Relaxed structures: AlB2

Superlattices of AlB2 and InB2 were built with (10-10) interfaces. Each has n planes of Al and then n of In, and n was varied. Each stands free: its atoms and lattice relaxed, so the two kinds of layer share one in-plane lattice. The two pure crystals are given unstrained, in the same structure.

AlB2 (P6/mmm), relaxed in PBEsol (our DFT code):
{"group": "P6/mmm", "cell": {"a": 2.998, "c": 3.26}, "sites": [["Al", "1a", 0, 0, 0], ["B", "2d", "1/3", "2/3", 0.5]]}

AlB2 (P6/mmm), relaxed in PBEsol+SOC (VASP):
{"group": "P6/mmm", "cell": {"a": 2.999, "c": 3.259}, "sites": [["Al", "1a", 0, 0, 0], ["B", "2d", "1/3", "2/3", 0.5]]}

AlB2 (P6/mmm), relaxed in OFR2 (VASP):
{"group": "P6/mmm", "cell": {"a": 3.005, "c": 3.278}, "sites": [["Al", "1a", 0, 0, 0], ["B", "2d", "1/3", "2/3", 0.5]]}

AlB2 (P6/mmm), relaxed in HSE06 (our DFT code):
{"group": "P6/mmm", "cell": {"a": 2.993, "c": 3.267}, "sites": [["Al", "1a", 0, 0, 0], ["B", "2d", "1/3", "2/3", 0.5]]}

AlInB4 (Pmmm), 1 + 1 superlattice, unstable to distortion according to a learned potential, relaxed in PBEsol+SOC (VASP):
{"group": "Pmmm", "cell": {"a": 3.095, "b": 3.624, "c": 5.359}, "sites": [["Al", "1d", 0.5, 0, 0.5], ["B", "2r", 0, 0.5, 0.3392], ["B", "2t", 0.5, 0.5, 0.1741], ["In", "1a", 0, 0, 0]]}

AlInB4 (Pmmm), 1 + 1 superlattice, unstable to distortion according to a learned potential, relaxed in r2SCAN (VASP):
{"group": "Pmmm", "cell": {"a": 3.097, "b": 3.652, "c": 5.367}, "sites": [["Al", "1d", 0.5, 0, 0.5], ["B", "2r", 0, 0.5, 0.3397], ["B", "2t", 0.5, 0.5, 0.1749], ["In", "1a", 0, 0, 0]]}

AlInB4 (Pmmm), 1 + 1 superlattice, unstable to distortion according to a learned potential, relaxed in OFR2 (VASP):
{"group": "Pmmm", "cell": {"a": 3.106, "b": 3.667, "c": 5.377}, "sites": [["Al", "1d", 0.5, 0, 0.5], ["B", "2r", 0, 0.5, 0.3393], ["B", "2t", 0.5, 0.5, 0.1743], ["In", "1a", 0, 0, 0]]}

AlInB4 (Pmmm), 1 + 1 superlattice, unstable to distortion according to a learned potential, relaxed in HSE06 (our DFT code):
{"group": "Pmmm", "cell": {"a": 3.089, "b": 3.658, "c": 5.352}, "sites": [["Al", "1d", 0.5, 0, 0.5], ["B", "2r", 0, 0.5, 0.3392], ["B", "2t", 0.5, 0.5, 0.1742], ["In", "1a", 0, 0, 0]]}

AlInB4 (Pmmm), 1 + 1 superlattice, unstable to distortion according to a learned potential, relaxed in LDA (CP2K):
{"group": "Pmmm", "cell": {"a": 3.073, "b": 3.598, "c": 5.323}, "sites": [["Al", "1d", 0.5, 0, 0.5], ["B", "2r", 0, 0.5, 0.3395], ["B", "2t", 0.5, 0.5, 0.1746], ["In", "1a", 0, 0, 0]]}

AlInB4 (Pmma), 2 + 2 superlattice, unstable to distortion according to a learned potential, relaxed in r2SCAN (VASP):
{"group": "Pmma", "cell": {"a": 3.091, "b": 3.621, "c": 10.796}, "sites": [["Al", "2e", 0.25, 0, 0.6122], ["B", "2f", 0.25, 0.5, 0.2997], ["B", "2f", 0.25, 0.5, 0.4595], ["B", "2f", 0.25, 0.5, 0.7821], ["B", "2f", 0.25, 0.5, 0.9579], ["In", "2e", 0.25, 0, 0.1344]]}

AlInB4 (Pmma), 2 + 2 superlattice, unstable to distortion according to a learned potential, relaxed in HSE06 (our DFT code):
{"group": "Pmma", "cell": {"a": 3.089, "b": 3.606, "c": 10.772}, "sites": [["Al", "2e", 0.25, 0, 0.6136], ["B", "2f", 0.25, 0.5, 0.2993], ["B", "2f", 0.25, 0.5, 0.4595], ["B", "2f", 0.25, 0.5, 0.7828], ["B", "2f", 0.25, 0.5, 0.9577], ["In", "2e", 0.25, 0, 0.1337]]}

InB2 (P6/mmm), unstable to distortion according to a learned potential, relaxed in PBEsol (our DFT code):
{"group": "P6/mmm", "cell": {"a": 3.128, "c": 4.078}, "sites": [["B", "2d", "1/3", "2/3", 0.5], ["In", "1a", 0, 0, 0]]}

InB2 (P6/mmm), unstable to distortion according to a learned potential, relaxed in PBEsol+SOC (VASP):
{"group": "P6/mmm", "cell": {"a": 3.129, "c": 4.078}, "sites": [["B", "2d", "1/3", "2/3", 0.5], ["In", "1a", 0, 0, 0]]}

InB2 (P6/mmm), unstable to distortion according to a learned potential, relaxed in OFR2 (VASP):
{"group": "P6/mmm", "cell": {"a": 3.123, "c": 4.229}, "sites": [["B", "2d", "1/3", "2/3", 0.5], ["In", "1a", 0, 0, 0]]}

InB2 (P6/mmm), unstable to distortion according to a learned potential, relaxed in HSE06 (our DFT code):
{"group": "P6/mmm", "cell": {"a": 3.148, "c": 4.026}, "sites": [["B", "2d", "1/3", "2/3", 0.5], ["In", "1a", 0, 0, 0]]}

InB2 (P6/mmm), unstable to distortion according to a learned potential, relaxed in LDA (CP2K):
{"group": "P6/mmm", "cell": {"a": 3.105, "c": 4.077}, "sites": [["B", "2d", "1/3", "2/3", 0.5], ["In", "1a", 0, 0, 0]]}
